Relaxed structures: Au3Cu2Ag3

Biaxial strain was applied to Au3Cu2Ag3 in the (001) plane. Positive strain is tensile. The atoms and the rest of the lattice relaxed, so that the only stress is the imposed one.

Au3Cu2Ag3 (P-4m2), relaxed in PBE (VASP):
{"group": "P-4m2", "cell": {"a": 4.04, "c": 8.08}, "sites": [["Ag", "1b", 0.5, 0.5, 0], ["Ag", "2g", 0, 0.5, 0.7508], ["Au", "1c", 0.5, 0.5, 0.5], ["Au", "2g", 0, 0.5, 0.2485], ["Cu", "1a", 0, 0, 0], ["Cu", "1d", 0, 0, 0.5]]}

Au3Cu2Ag3 (P-4m2), -3% biaxial strain in the (001) plane, relaxed in PBE (VASP):
{"group": "P-4m2", "cell": {"a": 3.919, "c": 8.424}, "sites": [["Ag", "1b", 0.5, 0.5, 0], ["Ag", "2g", 0, 0.5, 0.7509], ["Au", "1c", 0.5, 0.5, 0.5], ["Au", "2g", 0, 0.5, 0.248], ["Cu", "1a", 0, 0, 0], ["Cu", "1d", 0, 0, 0.5]]}

Au3Cu2Ag3 (P-4m2), -1.5% biaxial strain in the (001) plane, relaxed in PBE (VASP):
{"group": "P-4m2", "cell": {"a": 3.979, "c": 8.246}, "sites": [["Ag", "1b", 0.5, 0.5, 0], ["Ag", "2g", 0, 0.5, 0.7508], ["Au", "1c", 0.5, 0.5, 0.5], ["Au", "2g", 0, 0.5, 0.2483], ["Cu", "1a", 0, 0, 0], ["Cu", "1d", 0, 0, 0.5]]}

Au3Cu2Ag3 (P-4m2), +1.5% biaxial strain in the (001) plane, relaxed in PBE (VASP):
{"group": "P-4m2", "cell": {"a": 4.1, "c": 7.901}, "sites": [["Ag", "1b", 0.5, 0.5, 0], ["Ag", "2g", 0, 0.5, 0.7508], ["Au", "1c", 0.5, 0.5, 0.5], ["Au", "2g", 0, 0.5, 0.2486], ["Cu", "1a", 0, 0, 0], ["Cu", "1d", 0, 0, 0.5]]}

Au3Cu2Ag3 (P-4m2), +3% biaxial strain in the (001) plane, relaxed in PBE (VASP):
{"group": "P-4m2", "cell": {"a": 4.161, "c": 7.715}, "sites": [["Ag", "1b", 0.5, 0.5, 0], ["Ag", "2g", 0, 0.5, 0.7509], ["Au", "1c", 0.5, 0.5, 0.5], ["Au", "2g", 0, 0.5, 0.2485], ["Cu", "1a", 0, 0, 0], ["Cu", "1d", 0, 0, 0.5]]}

Au3Cu2Ag3 (P-4m2), +3% biaxial strain in the (001) plane, other dimensions held, relaxed in PBE (VASP):
{"group": "P-4m2", "cell": {"a": 4.161, "c": 8.08}, "sites": [["Ag", "1b", 0.5, 0.5, 0], ["Ag", "2g", 0, 0.5, 0.75], ["Au", "1c", 0.5, 0.5, 0.5], ["Au", "2g", 0, 0.5, 0.2489], ["Cu", "1a", 0, 0, 0], ["Cu", "1d", 0, 0, 0.5]]}
